Relaxed structures: TiMo3Ge8

In TiMo3Ge8, every Ge atom was replaced by Al, Si or As. Each began in the structure of TiMo3Ge8, and the atoms and the lattice relaxed within its symmetry.

TiMo3Al8 (Pm), unstable to distortion according to a learned potential, relaxed in PBEsol (VASP):
{"group": "Pm", "cell": {"a": 6.856, "b": 2.794, "c": 9.728, "beta": 92.4}, "sites": [["Al", "1a", 0.0166, 0, 0.1834], ["Al", "1a", 0.4021, 0, 0.4033], ["Al", "1a", 0.4229, 0, 0.9141], ["Al", "1a", 0.7804, 0, 0.532], ["Al", "1b", 0.0708, 0.5, 0.4322], ["Al", "1b", 0.0921, 0.5, 0.9192], ["Al", "1b", 0.4942, 0.5, 0.6692], ["Al", "1b", 0.7168, 0.5, 0.0278], ["Mo", "1a", 0.1555, 0, 0.6699], ["Mo", "1a", 0.7933, 0, 0.8003], ["Mo", "1b", 0.3528, 0.5, 0.1508], ["Ti", "1b", 0.7027, 0.5, 0.2977]]}

TiMo3Si8 (Pm), relaxed in r2SCAN (VASP):
{"group": "Pm", "cell": {"a": 6.11, "b": 3.295, "c": 8.506, "beta": 90.25}, "sites": [["Mo", "1a", 0.2485, 0, 0.6762], ["Mo", "1a", 0.7485, 0, 0.8246], ["Mo", "1b", 0.2547, 0.5, 0.1733], ["Si", "1a", 0.3676, 0, 0.9612], ["Si", "1a", 0.4219, 0, 0.3834], ["Si", "1a", 0.8655, 0, 0.5427], ["Si", "1a", 0.932, 0, 0.1158], ["Si", "1b", 0.0693, 0.5, 0.8807], ["Si", "1b", 0.1311, 0.5, 0.4614], ["Si", "1b", 0.5708, 0.5, 0.6201], ["Si", "1b", 0.6368, 0.5, 0.0386], ["Ti", "1b", 0.7533, 0.5, 0.3222]]}

TiMo3Si8 (Pm), relaxed in PBEsol (VASP):
{"group": "Pm", "cell": {"a": 6.095, "b": 3.276, "c": 8.48, "beta": 90.26}, "sites": [["Mo", "1a", 0.248, 0, 0.6762], ["Mo", "1a", 0.7479, 0, 0.8243], ["Mo", "1b", 0.2549, 0.5, 0.1736], ["Si", "1a", 0.3673, 0, 0.9604], ["Si", "1a", 0.4248, 0, 0.3819], ["Si", "1a", 0.8651, 0, 0.5427], ["Si", "1a", 0.933, 0, 0.1179], ["Si", "1b", 0.068, 0.5, 0.8792], ["Si", "1b", 0.1314, 0.5, 0.4603], ["Si", "1b", 0.5692, 0.5, 0.6211], ["Si", "1b", 0.637, 0.5, 0.0398], ["Ti", "1b", 0.7533, 0.5, 0.3225]]}

TiMo3As8 (Pm), relaxed in PBEsol (VASP):
{"group": "Pm", "cell": {"a": 7.044, "b": 3.339, "c": 8.427, "beta": 98.03}, "sites": [["As", "1a", 0.3329, 0, 0.9265], ["As", "1a", 0.4557, 0, 0.3526], ["As", "1a", 0.9144, 0, 0.5948], ["As", "1a", 0.95, 0, 0.1449], ["As", "1b", 0.1341, 0.5, 0.4279], ["As", "1b", 0.5768, 0.5, 0.6264], ["As", "1b", 0.616, 0.5, 0.0653], ["As", "1b", 0.993, 0.5, 0.8638], ["Mo", "1a", 0.3015, 0, 0.6292], ["Mo", "1a", 0.7056, 0, 0.8569], ["Mo", "1b", 0.262, 0.5, 0.1475], ["Ti", "1b", 0.7578, 0.5, 0.3642]]}

TiMo3Si8 (Pm), held on the lattice of TiMo3Ge8, relaxed in r2SCAN (VASP):
{"group": "Pm", "cell": {"a": 6.398, "b": 3.444, "c": 8.681, "beta": 90.09}, "sites": [["Mo", "1a", 0.2517, 0, 0.8301], ["Mo", "1b", 0.2498, 0.5, 0.3261], ["Mo", "1b", 0.7508, 0.5, 0.1722], ["Si", "1a", 0.0716, 0, 0.1216], ["Si", "1a", 0.1306, 0, 0.5371], ["Si", "1a", 0.5741, 0, 0.375], ["Si", "1a", 0.6332, 0, 0.9624], ["Si", "1b", 0.3697, 0.5, 0.0391], ["Si", "1b", 0.4132, 0.5, 0.621], ["Si", "1b", 0.8698, 0.5, 0.4545], ["Si", "1b", 0.9322, 0.5, 0.8857], ["Ti", "1a", 0.7531, 0, 0.6751]]}

TiMo3Si8 (Pm), held on the lattice of TiMo3Ge8, relaxed in PBEsol (VASP):
{"group": "Pm", "cell": {"a": 6.371, "b": 3.416, "c": 8.646, "beta": 90.05}, "sites": [["Mo", "1a", 0.2523, 0, 0.8294], ["Mo", "1b", 0.2494, 0.5, 0.3258], ["Mo", "1b", 0.75, 0.5, 0.1728], ["Si", "1a", 0.0695, 0, 0.123], ["Si", "1a", 0.1312, 0, 0.5382], ["Si", "1a", 0.571, 0, 0.3746], ["Si", "1a", 0.6339, 0, 0.9613], ["Si", "1b", 0.369, 0.5, 0.0397], ["Si", "1b", 0.4181, 0.5, 0.6215], ["Si", "1b", 0.869, 0.5, 0.4548], ["Si", "1b", 0.9337, 0.5, 0.8837], ["Ti", "1a", 0.7529, 0, 0.6752]]}
